Relaxed structures: LaZn2GaAl

In LaZn2GaAl, every La atom was replaced by Ca or Y. Each began in the structure of LaZn2GaAl, and the atoms and the lattice relaxed within its symmetry.

LaZn2GaAl (Imm2), relaxed in LDA (CP2K):
{"group": "Imm2", "cell": {"a": 4.179, "b": 4.186, "c": 10.629}, "sites": [["Al", "2b", 0, 0.5, 0.7504], ["Ga", "2a", 0, 0, 0.3909], ["La", "2a", 0, 0, 0.0008], ["Zn", "2a", 0, 0, 0.6209], ["Zn", "2b", 0, 0.5, 0.2512]]}

CaZn2GaAl (Imm2), relaxed in r2SCAN (our DFT code):
{"group": "Imm2", "cell": {"a": 4.089, "b": 4.101, "c": 11.229}, "sites": [["Al", "2b", 0, 0.5, 0.7522], ["Ca", "2a", 0, 0, 0.0028], ["Ga", "2a", 0, 0, 0.3931], ["Zn", "2a", 0, 0, 0.6137], ["Zn", "2b", 0, 0.5, 0.2525]]}

CaZn2GaAl (Imm2), relaxed in LDA (CP2K):
{"group": "Imm2", "cell": {"a": 4.006, "b": 4.015, "c": 11.067}, "sites": [["Al", "2b", 0, 0.5, 0.7517], ["Ca", "2a", 0, 0, 0.0029], ["Ga", "2a", 0, 0, 0.3939], ["Zn", "2a", 0, 0, 0.6133], ["Zn", "2b", 0, 0.5, 0.2523]]}

YZn2GaAl (Imm2), relaxed in PBEsol (our DFT code):
{"group": "Imm2", "cell": {"a": 4.022, "b": 4.041, "c": 10.852}, "sites": [["Al", "2b", 0, 0.5, 0.7507], ["Ga", "2a", 0, 0, 0.3962], ["Y", "2a", 0, 0, 0.9999], ["Zn", "2a", 0, 0, 0.6149], ["Zn", "2b", 0, 0.5, 0.2525]]}

YZn2GaAl (Imm2), relaxed in LDA (CP2K):
{"group": "Imm2", "cell": {"a": 3.977, "b": 3.994, "c": 10.732}, "sites": [["Al", "2b", 0, 0.5, 0.7507], ["Ga", "2a", 0, 0, 0.3961], ["Y", "2a", 0, 0, 0.9999], ["Zn", "2a", 0, 0, 0.615], ["Zn", "2b", 0, 0.5, 0.2524]]}

CaZn2GaAl (Imm2), held on the lattice of LaZn2GaAl, relaxed in r2SCAN (our DFT code):
{"group": "Imm2", "cell": {"a": 4.252, "b": 4.263, "c": 10.827}, "sites": [["Al", "2b", 0, 0.5, 0.7516], ["Ca", "2a", 0, 0, 0.0022], ["Ga", "2a", 0, 0, 0.3907], ["Zn", "2a", 0, 0, 0.6171], ["Zn", "2b", 0, 0.5, 0.2526]]}

CaZn2GaAl (Imm2), held on the lattice of LaZn2GaAl, relaxed in PBEsol (our DFT code):
{"group": "Imm2", "cell": {"a": 4.215, "b": 4.222, "c": 10.74}, "sites": [["Al", "2b", 0, 0.5, 0.7512], ["Ca", "2a", 0, 0, 0.002], ["Ga", "2a", 0, 0, 0.3915], ["Zn", "2a", 0, 0, 0.617], ["Zn", "2b", 0, 0.5, 0.2524]]}

CaZn2GaAl (Imm2), held on the lattice of LaZn2GaAl, relaxed in LDA (CP2K):
{"group": "Imm2", "cell": {"a": 4.179, "b": 4.186, "c": 10.63}, "sites": [["Al", "2b", 0, 0.5, 0.7512], ["Ca", "2a", 0, 0, 0.0022], ["Ga", "2a", 0, 0, 0.3913], ["Zn", "2a", 0, 0, 0.6174], ["Zn", "2b", 0, 0.5, 0.2521]]}
